Relaxed structures: Sr6Ru2ZnO12

Hydrostatic pressure was applied to Sr6Ru2ZnO12. The atoms and the lattice relaxed at each pressure.

Sr6Ru2ZnO12 (C2/m), at 3 GPa, relaxed in PBE (GPAW):
{"group": "C2/m", "cell": {"a": 16.499, "b": 5.497, "c": 6.924, "beta": 113.39}, "sites": [["O", "4e", 0.25, 0.25, 0], ["O", "4i", 0.0555, 0, 0.3318], ["O", "4i", 0.1132, 0.5, 0.6794], ["O", "4i", 0.2206, 0.5, 0.3209], ["O", "8j", 0.0884, 0.2611, 0.0015], ["Ru", "4i", 0.1703, 0.5, 0.9979], ["Sr", "4i", 0.0482, 0.5, 0.287], ["Sr", "4i", 0.1109, 0, 0.7064], ["Sr", "4i", 0.2077, 0, 0.297], ["Zn", "2a", 0, 0, 0]]}

Sr6Ru2ZnO12 (C2/m), at 6 GPa, relaxed in PBE (GPAW):
{"group": "C2/m", "cell": {"a": 16.371, "b": 5.457, "c": 6.877, "beta": 113.37}, "sites": [["O", "4e", 0.25, 0.25, 0], ["O", "4i", 0.0558, 0, 0.333], ["O", "4i", 0.113, 0.5, 0.6782], ["O", "4i", 0.2206, 0.5, 0.3219], ["O", "8j", 0.0879, 0.2603, 0.0014], ["Ru", "4i", 0.17, 0.5, 0.9979], ["Sr", "4i", 0.0483, 0.5, 0.2878], ["Sr", "4i", 0.1111, 0, 0.7063], ["Sr", "4i", 0.2081, 0, 0.2972], ["Zn", "2a", 0, 0, 0]]}

Sr6Ru2ZnO12 (C2/m), at 9 GPa, relaxed in PBE (GPAW):
{"group": "C2/m", "cell": {"a": 16.256, "b": 5.42, "c": 6.833, "beta": 113.36}, "sites": [["O", "4e", 0.25, 0.25, 0], ["O", "4i", 0.056, 0, 0.3339], ["O", "4i", 0.1128, 0.5, 0.6772], ["O", "4i", 0.2206, 0.5, 0.3227], ["O", "8j", 0.0875, 0.2597, 0.0013], ["Ru", "4i", 0.1698, 0.5, 0.9979], ["Sr", "4i", 0.0484, 0.5, 0.2884], ["Sr", "4i", 0.1112, 0, 0.7064], ["Sr", "4i", 0.2084, 0, 0.2973], ["Zn", "2a", 0, 0, 0]]}
